Relaxed structures: In2Ga3As5

Films of In2Ga3As5 with (100) faces were cut to different thicknesses. Each has the bulk's composition, and bare surfaces. Indices refer to the conventional cell of the ordered crystal (C2). On the cubic axes of the simpler crystal in which Ga and In aren't told apart, (100) is of the type {310}. The in-plane lattice was held at the bulk's, and all atoms relaxed.

The (100) surface of In2Ga3As5 (C2), 4.6 Å film, relaxed in PBEsol (GPAW):
10
Lattice="9.2176 0 0 0 5.8462 0 0 0 16.6963" pbc="T T F"
As 5.373 3.539 6.558
As 3.751 5.519 6.641
In 1.642 1.48 7.346
Ga 4.625 1.641 8.348
Ga 2.362 4.249 8.291
As 0.017 5.325 8.348
Ga 6.889 4.249 8.405
In 7.609 1.48 9.35
As 3.878 3.539 10.139
As 5.5 5.519 10.055

The (100) surface of In2Ga3As5 (C2), 13.9 Å film, relaxed in PBEsol (GPAW):
30
Lattice="9.2176 0 0 0 5.8462 0 0 0 25.9414" pbc="T T F"
As 4.914 3.825 6.752
In 0.463 0.566 6.906
As 3.289 5.688 7.354
Ga 6.983 4.458 7.935
As 0.045 3.426 8.061
Ga 4.523 1.838 8.327
As 6.498 0.613 9.23
Ga 1.941 4.71 9.266
In 8.529 1.986 10.174
As 3.559 3.113 10.233
In 5.465 4.779 11.038
As 1.062 0.291 11.141
Ga 2.737 1.811 12.135
As 7.442 3.363 12.104
As 4.642 0.497 12.971
Ga 0.033 4.8 12.971
Ga 6.547 1.811 13.806
As 1.843 3.363 13.838
As 8.222 0.291 14.801
In 3.82 4.779 14.903
As 5.726 3.113 15.709
In 0.756 1.986 15.768
As 2.786 0.613 16.712
Ga 7.343 4.71 16.676
Ga 4.761 1.838 17.614
As 0.022 3.426 17.881
Ga 2.302 4.458 18.006
As 5.995 5.688 18.587
In 8.821 0.566 19.035
As 4.37 3.825 19.19
